Relaxed structures: MgBe2N2

In MgBe2N2, every N atom was replaced by P or As. Each began in the structure of MgBe2N2, and the atoms and the lattice relaxed within its symmetry.

MgBe2N2 (P-3m1), relaxed in vdW-DF2 (VASP):
{"group": "P-3m1", "cell": {"a": 2.977, "c": 5.133}, "sites": [["Be", "2d", "1/3", "2/3", 0.3713], ["Mg", "1a", 0, 0, 0], ["N", "2d", "1/3", "2/3", 0.7219]]}

MgBe2P2 (P-3m1), relaxed in vdW-DF2 (VASP):
{"group": "P-3m1", "cell": {"a": 3.684, "c": 6.31}, "sites": [["Be", "2d", "1/3", "2/3", 0.3728], ["Mg", "1a", 0, 0, 0], ["P", "2d", "1/3", "2/3", 0.7313]]}

MgBe2As2 (P-3m1), relaxed in HSE06 (VASP):
{"group": "P-3m1", "cell": {"a": 3.769, "c": 6.408}, "sites": [["As", "2d", "1/3", "2/3", 0.7358], ["Be", "2d", "1/3", "2/3", 0.3742], ["Mg", "1a", 0, 0, 0]]}

MgBe2As2 (P-3m1), relaxed in vdW-DF2 (VASP):
{"group": "P-3m1", "cell": {"a": 3.856, "c": 6.59}, "sites": [["As", "2d", "1/3", "2/3", 0.7349], ["Be", "2d", "1/3", "2/3", 0.3749], ["Mg", "1a", 0, 0, 0]]}
